Relaxed structures: NbWS4

Superlattices of NbWS4 and NbWSe4 were built with (0001) interfaces. Each has n planes of S and then n of Se, and n was varied. Each stands free: its atoms and lattice relaxed, so the two kinds of layer share one in-plane lattice. The two pure crystals are given unstrained, in the same structure.

NbWSe2S2 (P-6m2), 2 + 2 superlattice, relaxed in PBE+D3(BJ) (GPAW):
{"group": "P-6m2", "cell": {"a": 3.288, "c": 12.259}, "sites": [["Nb", "1a", 0, 0, 0], ["S", "2h", "1/3", "2/3", 0.1279], ["Se", "2g", 0, 0, 0.3629], ["W", "1d", "1/3", "2/3", 0.5]]}

NbWSe2S2 (P3m1), 4 + 4 superlattice, relaxed in PBE+D3(BJ) (GPAW):
{"group": "P3m1", "cell": {"a": 3.281, "c": 24.637}, "sites": [["Nb", "1a", 0, 0, 0.5033], ["Nb", "1a", 0, 0, 0.9966], ["S", "1a", 0, 0, 0.6925], ["S", "1a", 0, 0, 0.8167], ["S", "1b", "1/3", "2/3", 0.0603], ["S", "1b", "1/3", "2/3", 0.9329], ["Se", "1a", 0, 0, 0.1772], ["Se", "1a", 0, 0, 0.3138], ["Se", "1b", "1/3", "2/3", 0.4331], ["Se", "1b", "1/3", "2/3", 0.5737], ["W", "1b", "1/3", "2/3", 0.2456], ["W", "1b", "1/3", "2/3", 0.7546]]}
